Relaxed structures: BaCaZn2Ga2

One point defect at a time was put into BaCaZn2Ga2: Zn vacancy; Ba vacancy. The perfect cell has 24 atoms. Its lattice was held, and the atoms relaxed.

BaCaZn2Ga2 (P-3m1), relaxed in PBEsol (VASP):
{"group": "P-3m1", "cell": {"a": 4.54, "c": 7.883}, "sites": [["Ba", "1a", 0, 0, 0], ["Ca", "1b", 0, 0, 0.5], ["Ga", "2d", "1/3", "2/3", 0.3024], ["Zn", "2d", "1/3", "2/3", 0.6908]]}

BaCaZn2Ga2 (P-3m1), relaxed in LDA+SOC (our DFT code):
{"group": "P-3m1", "cell": {"a": 4.468, "c": 7.766}, "sites": [["Ba", "1a", 0, 0, 0], ["Ca", "1b", 0, 0, 0.5], ["Ga", "2d", "1/3", "2/3", 0.6962], ["Zn", "2d", "1/3", "2/3", 0.3108]]}

A neutral Zn vacancy in BaCaZn2Ga2 (P-3m1), 24-atom cell, relaxed in r2SCAN (our DFT code):
{"group": "P3m1", "cell": {"a": 9.15, "c": 8.008}, "sites": [["Ba", "1a", 0, 0, 0.9908], ["Ba", "3d", 0.5013, 0.0026, 0.9993], ["Ca", "1a", 0, 0, 0.5223], ["Ca", "3d", 0.0205, 0.5102, 0.4905], ["Ga", "1b", "1/3", "2/3", 0.723], ["Ga", "1c", "2/3", "1/3", 0.3122], ["Ga", "3d", 0.1545, 0.3089, 0.2975], ["Ga", "3d", 0.3394, 0.1697, 0.6922], ["Zn", "1c", "2/3", "1/3", 0.6768], ["Zn", "3d", 0.1684, 0.3368, 0.6932], ["Zn", "3d", 0.3354, 0.1677, 0.3155]]}

A neutral Zn vacancy in BaCaZn2Ga2 (P-3m1), 24-atom cell, relaxed in PBEsol (VASP):
{"group": "P3m1", "cell": {"a": 9.08, "c": 7.883}, "sites": [["Ba", "1c", "2/3", "1/3", 0.0097], ["Ba", "3d", 0.1647, 0.3294, 0.0006], ["Ca", "1c", "2/3", "1/3", 0.4783], ["Ca", "3d", 0.1775, 0.355, 0.5096], ["Ga", "1a", 0, 0, 0.6881], ["Ga", "1b", "1/3", "2/3", 0.273], ["Ga", "3d", 0.3272, 0.1636, 0.3076], ["Ga", "3d", 0.5115, 0.023, 0.7059], ["Zn", "1a", 0, 0, 0.3237], ["Zn", "3d", 0.0028, 0.5014, 0.3031], ["Zn", "3d", 0.3307, 0.1654, 0.6856]]}

A neutral Zn vacancy in BaCaZn2Ga2 (P-3m1), 24-atom cell, relaxed in LDA+SOC (our DFT code):
{"group": "P3m1", "cell": {"a": 8.936, "c": 7.766}, "sites": [["Ba", "1b", "1/3", "2/3", 0.99], ["Ba", "3d", 0.3372, 0.1686, 0.9995], ["Ca", "1b", "1/3", "2/3", 0.5237], ["Ca", "3d", 0.3127, 0.1563, 0.4903], ["Ga", "1a", 0, 0, 0.7239], ["Ga", "1c", "2/3", "1/3", 0.3121], ["Ga", "3d", 0.1785, 0.357, 0.297], ["Ga", "3d", 0.5032, 0.0064, 0.6914], ["Zn", "1c", "2/3", "1/3", 0.6758], ["Zn", "3d", 0.1651, 0.3302, 0.6943], ["Zn", "3d", 0.5013, 0.0026, 0.3156]]}

A neutral Ba vacancy in BaCaZn2Ga2 (P-3m1), 24-atom cell, relaxed in r2SCAN (our DFT code):
{"group": "P-3m1", "cell": {"a": 9.15, "c": 8.008}, "sites": [["Ba", "3e", 0, 0.5, 0], ["Ca", "1b", 0, 0, 0.5], ["Ca", "3f", 0, 0.5, 0.5], ["Ga", "2d", "1/3", "2/3", 0.6908], ["Ga", "6i", 0.1654, 0.3308, 0.3057], ["Zn", "2d", "1/3", "2/3", 0.3123], ["Zn", "6i", 0.1656, 0.3312, 0.6886]]}

A neutral Ba vacancy in BaCaZn2Ga2 (P-3m1), 24-atom cell, relaxed in PBEsol (VASP):
{"group": "P-3m1", "cell": {"a": 9.08, "c": 7.883}, "sites": [["Ba", "3e", 0, 0.5, 0], ["Ca", "1b", 0, 0, 0.5], ["Ca", "3f", 0, 0.5, 0.5], ["Ga", "2d", "1/3", "2/3", 0.693], ["Ga", "6i", 0.1655, 0.331, 0.3046], ["Zn", "2d", "1/3", "2/3", 0.3093], ["Zn", "6i", 0.1658, 0.3316, 0.6899]]}

A neutral Ba vacancy in BaCaZn2Ga2 (P-3m1), 24-atom cell, relaxed in LDA+SOC (our DFT code):
{"group": "P-3m1", "cell": {"a": 8.936, "c": 7.766}, "sites": [["Ba", "3e", 0, 0.5, 0], ["Ca", "1b", 0, 0, 0.5], ["Ca", "3f", 0, 0.5, 0.5], ["Ga", "2d", "1/3", "2/3", 0.309], ["Ga", "6i", 0.1655, 0.331, 0.6941], ["Zn", "2d", "1/3", "2/3", 0.6883], ["Zn", "6i", 0.1659, 0.3318, 0.3116]]}
